Relaxed structures: C

Biaxial strain was applied to pure C in the (001) plane. Positive strain is tensile. The atoms and the rest of the lattice relaxed, so that the only stress is the imposed one.

C (Fd-3m), -1.6% biaxial strain in the (001) plane, relaxed in PBEsol (VASP):
{"group": "I4_1/amd", "origin": 2, "cell": {"a": 2.475, "c": 3.572}, "sites": [["C", "4b", 0, 0.25, 0.375]]}

C (Fd-3m), -1.6% biaxial strain in the (001) plane, relaxed in RPBE (ABINIT):
{"group": "I4_1/amd", "origin": 2, "cell": {"a": 2.495, "c": 3.599}, "sites": [["C", "4b", 0, 0.25, 0.375]]}

C (Fd-3m), -0.8% biaxial strain in the (001) plane, relaxed in PBEsol (VASP):
{"group": "I4_1/amd", "origin": 2, "cell": {"a": 2.495, "c": 3.564}, "sites": [["C", "4b", 0, 0.25, 0.375]]}

C (Fd-3m), -0.8% biaxial strain in the (001) plane, relaxed in RPBE (ABINIT):
{"group": "I4_1/amd", "origin": 2, "cell": {"a": 2.515, "c": 3.593}, "sites": [["C", "4b", 0, 0.25, 0.375]]}

C (Fd-3m), +0.8% biaxial strain in the (001) plane, relaxed in PBEsol (VASP):
{"group": "I4_1/amd", "origin": 2, "cell": {"a": 2.535, "c": 3.549}, "sites": [["C", "4b", 0, 0.25, 0.375]]}

C (Fd-3m), +0.8% biaxial strain in the (001) plane, relaxed in RPBE (ABINIT):
{"group": "I4_1/amd", "origin": 2, "cell": {"a": 2.556, "c": 3.579}, "sites": [["C", "4b", 0, 0.25, 0.375]]}

C (Fd-3m), +1.6% biaxial strain in the (001) plane, relaxed in PBEsol (VASP):
{"group": "I4_1/amd", "origin": 2, "cell": {"a": 2.555, "c": 3.542}, "sites": [["C", "4b", 0, 0.25, 0.375]]}

C (Fd-3m), +1.6% biaxial strain in the (001) plane, other dimensions held, relaxed in PBEsol (VASP):
{"group": "I4_1/amd", "origin": 2, "cell": {"a": 2.555, "c": 3.557}, "sites": [["C", "4b", 0, 0.25, 0.375]]}

C (Fd-3m), +1.6% biaxial strain in the (001) plane, other dimensions held, relaxed in RPBE (ABINIT):
{"group": "I4_1/amd", "origin": 2, "cell": {"a": 2.576, "c": 3.586}, "sites": [["C", "4b", 0, 0.25, 0.375]]}
